Relaxed structures: TiVSi4

In TiVSi4, every V atom was replaced by Co, Zr, Nb or Ta. Each began in the structure of TiVSi4, and the atoms and the lattice relaxed within its symmetry.

TiVSi4 (Amm2), relaxed in LDA (GPAW):
{"group": "Amm2", "cell": {"a": 3.527, "b": 3.432, "c": 12.966}, "sites": [["Si", "2a", 0, 0, 0.4367], ["Si", "2a", 0, 0, 0.7536], ["Si", "2b", 0.5, 0, 0.2515], ["Si", "2b", 0.5, 0, 0.5589], ["Ti", "2a", 0, 0, 0.1031], ["V", "2b", 0.5, 0, 0.8961]]}

TiNbSi4 (Amm2), relaxed in LDA (GPAW):
{"group": "Amm2", "cell": {"a": 3.555, "b": 3.5, "c": 13.524}, "sites": [["Nb", "2b", 0.5, 0, 0.1062], ["Si", "2a", 0, 0, 0.2533], ["Si", "2a", 0, 0, 0.554], ["Si", "2b", 0.5, 0, 0.4357], ["Si", "2b", 0.5, 0, 0.7543], ["Ti", "2a", 0, 0, 0.8964]]}

TiTaSi4 (Amm2), relaxed in LDA (GPAW):
{"group": "Amm2", "cell": {"a": 3.553, "b": 3.503, "c": 13.504}, "sites": [["Si", "2a", 0, 0, 0.2533], ["Si", "2a", 0, 0, 0.5541], ["Si", "2b", 0.5, 0, 0.4353], ["Si", "2b", 0.5, 0, 0.7542], ["Ta", "2b", 0.5, 0, 0.1066], ["Ti", "2a", 0, 0, 0.8965]]}

TiZrSi4 (Amm2), held on the lattice of TiVSi4, relaxed in LDA (GPAW):
{"group": "Amm2", "cell": {"a": 3.527, "b": 3.432, "c": 12.965}, "sites": [["Si", "2a", 0, 0, 0.2557], ["Si", "2a", 0, 0, 0.5518], ["Si", "2b", 0.5, 0, 0.4317], ["Si", "2b", 0.5, 0, 0.7579], ["Ti", "2a", 0, 0, 0.9003], ["Zr", "2b", 0.5, 0, 0.1026]]}
